Ru4Pd4SbAs3 (P-43m)

Ru4Pd4SbAs3 was built from RuPdP (F-43m) by replacing P by Sb, then replacing 75% of the Sb by As in an ordered pattern.

How was it computed?
The geometry is from r2SCAN (our DFT code, 500 eV cutoff) under symmetry constraints. Values from PBEsol (our DFT code) and the machine-learned potential PET-OMAD-S follow a separate relaxation.

Computing times, on virtual CPUs of a shared AMD EPYC server
Method | k-points | One run
r2SCAN (our DFT code) | 5×5×5 | 44 s on 1 CPU
PBEsol (our DFT code) | 5×5×5 | 28 s on 1 CPU
r2SCAN+SOC (our DFT code) | 5×5×5 | 74 s on 2 CPUs
MS-B86bl (VASP) | 5×5×5 | not given
PET-OMAD-S | n/a | under 1 s on 1 CPU
One run is the wall time to compute the 12-atom cell from scratch, at fixed geometry with those k-points, plus any analysis of its bands, orbitals and charges, which differs between methods.

The density of states is a broadened average over interpolated bands, and can be 20% or more from the value at the Fermi level itself.

Where are the atoms?
The crystal is cubic (P-43m). Its primitive cell in JSON:
{"lattice_angstrom": [[-5.8278, 0.0, 0.0], [0.0, 0.0, 5.8278], [0.0, 5.8278, 0.0]], "species": ["As", "As", "As", "Sb", "Ru", "Ru", "Ru", "Ru", "Pd", "Pd", "Pd", "Pd"], "fractional": [[0.25, 0.75, 0.75], [0.25, 0.25, 0.25], [0.75, 0.25, 0.75], [0.75, 0.75, 0.25], [0.01, 0.01, 0.99], [0.01, 0.49, 0.51], [0.49, 0.01, 0.51], [0.49, 0.49, 0.99], [0.4963, 0.4963, 0.5037], [0.4963, 0.0037, 0.9963], [0.0037, 0.4963, 0.9963], [0.0037, 0.0037, 0.5037]]}

What does the calculation predict?
Property | r2SCAN | PBEsol | PET-OMAD-S
Formation energy (eV/atom) | −0.185 | −0.143 | −0.120
Volume per atom (Å³) | 16.49 | 16.22 | 16.25
Bulk modulus (GPa) | 182 | 191 | 182
Density of states within 0.4 eV of E_F (states/eV per atom) | 0.54 | 0.55 | n/a

It has no band gap in r2SCAN, and the states at the Fermi level are mainly Ru d.

What is known of its stability?
At 0 K, PBEsol finds no imaginary vibration at the zone centre. Its r2SCAN energy of mixing from RuPdSb and RuPdAs in the F-43m structure is +11 meV/atom.